Tetragonal RbNaPb2Cl6 from first principles

RbNaPb2Cl6 was modelled from CsLiPb2Cl6 (P4/mmm; itself made from CsPbI3 by substitution) by replacing Cs by Rb, then replacing Li by Na.

Method
The geometry is from LDA (GPAW, 550 eV cutoff) under symmetry constraints. Single-point runs followed with the hybrid HSE06 (VASP). Values from the machine-learned potential MACE-MPA-0 follow a separate relaxation.

Computing times, on virtual CPUs of a shared server
Method | k-points | One run
LDA (GPAW) | 5×5×2 | 2.1 min on 2 CPUs
HSE06 (VASP) | 3×3×1 | not given
MACE-MPA-0 | n/a | under 1 s on 1 CPU
One run is the wall time to compute the 10-atom cell from scratch, at fixed geometry with those k-points, plus any analysis of its bands, orbitals and charges, which differs between methods.

A machine-learned potential finds that this structure, once disturbed, distorts and gains at least 108 meV per atom. Spin-orbit coupling is left out of the properties listed below, though the crystal holds Pb.

Properties
Band gap (eV): LDA gives 1.39, HSE06 gives 2.36
Formation energy (eV/atom): LDA gives −1.443, MACE-MPA-0 gives −1.456
Volume per atom (Å³): LDA gives 33.16, MACE-MPA-0 gives 36.83
Harmonic-mean electron mass (m_e): LDA gives 0.604

In LDA the gap is indirect; the valence edge is mainly Cl p and Pb s; the conduction edge is mainly Na s and Cl s.

Stability
At 0 K, MACE-MPA-0 finds it unstable, with imaginary vibration at the zone centre (down to 93i cm⁻¹).

Structure
The crystal is tetragonal (P4/mmm). Its primitive cell in JSON:
{"lattice_angstrom": [[5.4884, 0.0, 0.0], [0.0, 5.4884, 0.0], [0.0, 0.0, 11.0067]], "species": ["Na", "Cl", "Cl", "Cl", "Cl", "Cl", "Cl", "Rb", "Pb", "Pb"], "fractional": [[0.5, 0.5, 0.5], [0.0, 0.5, 0.7463], [0.5, 0.0, 0.7463], [0.0, 0.0, 0.0], [0.0, 0.5, 0.2537], [0.5, 0.0, 0.2537], [0.0, 0.0, 0.5], [0.5, 0.5, 0.0], [0.0, 0.0, 0.7492], [0.0, 0.0, 0.2508]]}